Computed properties of Au2Cu13 (P-1)

The starting structure is a calculated one from the Alexandria database (agm003285789).

Structure relaxed by r2SCAN in our DFT code. Also run on that structure: the hybrid HSE06 (our DFT code). Relaxed separately: PBEsol (our DFT code).

Computing times, on virtual CPUs of a shared AMD EPYC server
Method | k-points | One run
r2SCAN (our DFT code) | 6×6×6 | 2.3 min on 2 CPUs
r2SCAN (VASP) | 6×6×6 | not given
PBEsol (our DFT code) | 6×6×6 | 1.8 min on 2 CPUs
HSE06 (our DFT code) | 6×6×6 | 87 s on 16 CPUs
One run is the wall time to compute the 15-atom cell from scratch, at fixed geometry with those k-points, plus any analysis of its bands, orbitals and charges, which differs between methods.

HSE06 tends to make a metal's bands too wide and its moments too large, so a GGA is often nearer to measurement. The density of states is a broadened average over interpolated bands, and can be 20% or more from the value at the Fermi level itself.

The crystal is triclinic (P-1). Its primitive cell in POSCAR format:
Au2Cu13
1.0
5.7592 0.0033 -0.0154
0.5806 5.7905 -0.0157
2.2872 2.115 5.5424
Cu Au
13 2
Direct
0 0 0
0.0707 0.7482 0.3944
0.9293 0.2518 0.6056
0.2037 0.1917 0.2037
0.7963 0.8083 0.7963
0.2703 0.9408 0.5986
0.7297 0.0592 0.4014
0.3435 0.6742 0.9998
0.6565 0.3258 0.0002
0.3932 0.3933 0.3923
0.6068 0.6067 0.6077
0.474 0.1262 0.7977
0.526 0.8738 0.2023
0.1418 0.4659 0.7881
0.8582 0.5341 0.2119

Property | Method and value
Formation energy (eV/atom) | r2SCAN gives −0.003, PBEsol gives −0.005
Volume per atom (Å³) | r2SCAN gives 12.35, PBEsol gives 12.17
Bulk modulus (GPa) | PBEsol gives 168
Density of states within 0.4 eV of E_F (states/eV per atom) | r2SCAN gives 0.27, HSE06 gives 0.21, PBEsol gives 0.29
Shear modulus (GPa) | PBEsol gives 48
Debye temperature from elasticity (K) | PBEsol gives 302

It has no band gap in r2SCAN. It has none in HSE06 either.

At 0 K, PBEsol finds no imaginary vibration at the zone centre.